Relaxed structures: In2AlSb3

Films of In2AlSb3 with (100) faces were cut to different thicknesses. Each has the bulk's composition, and bare surfaces. Indices refer to the conventional cell of the ordered crystal (I-4m2). On the cubic axes of the simpler crystal in which Al and In aren't told apart, (100) is of the type {110}. The in-plane lattice was held at the bulk's, and all atoms relaxed.

The (100) surface of In2AlSb3 (I-4m2), 4.5 Å film, relaxed in PBEsol (VASP):
12
Lattice="4.53 0 0 0 19.1512 0 0 0 15.2652" pbc="T T F"
Sb 0 17.383 5.941
Sb 0 4.673 6.197
Sb 0 10.703 6.442
In 2.265 16.283 7.173
In 2.265 3.437 7.288
Al 2.265 9.762 7.572
Al 0 0.186 7.693
In 0 13.013 7.977
In 0 6.708 8.092
Sb 2.265 1.128 8.823
Sb 2.265 14.248 9.068
Sb 2.265 7.807 9.325

The (100) surface of In2AlSb3 (I-4m2), 6.8 Å film, relaxed in PBEsol (VASP):
18
Lattice="4.53 0 0 0 19.1512 0 0 0 17.5303" pbc="T T F"
Sb 0 4.865 6.172
Sb 0 11.047 6.214
Sb 0 17.758 6.293
In 2.265 3.406 6.931
Al 2.265 9.81 7.001
In 2.265 16.27 6.981
Sb 2.265 1.252 8.765
In 0 6.068 8.765
Sb 2.265 7.811 8.765
In 0 12.343 8.765
Sb 2.265 14.077 8.765
Al 0 18.862 8.765
Al 2.265 9.81 10.529
In 2.265 16.27 10.549
In 2.265 3.406 10.599
Sb 0 17.758 11.237
Sb 0 11.047 11.316
Sb 0 4.865 11.358

The (100) surface of In2AlSb3 (I-4m2), 9.1 Å film, relaxed in PBEsol (VASP):
24
Lattice="4.53 0 0 0 19.1512 0 0 0 19.7955" pbc="T T F"
Sb 0 4.902 6.172
Sb 0 10.963 6.177
Sb 0 17.757 6.215
In 2.265 3.526 7.082
Al 2.265 9.841 7.128
In 2.265 16.365 7.089
In 0 12.478 8.577
Al 0 19 8.584
In 0 6.24 8.667
Sb 2.265 1.332 8.823
Sb 2.265 14.156 8.795
Sb 2.265 7.922 8.962
Sb 0 17.498 10.834
Sb 0 4.581 11
Sb 0 10.908 10.973
In 2.265 15.816 11.128
In 2.265 2.902 11.218
Al 2.265 9.424 11.212
Al 0 0.266 12.668
In 0 6.79 12.707
In 0 13.101 12.713
Sb 2.265 1.387 13.619
Sb 2.265 8.181 13.581
Sb 2.265 14.478 13.624
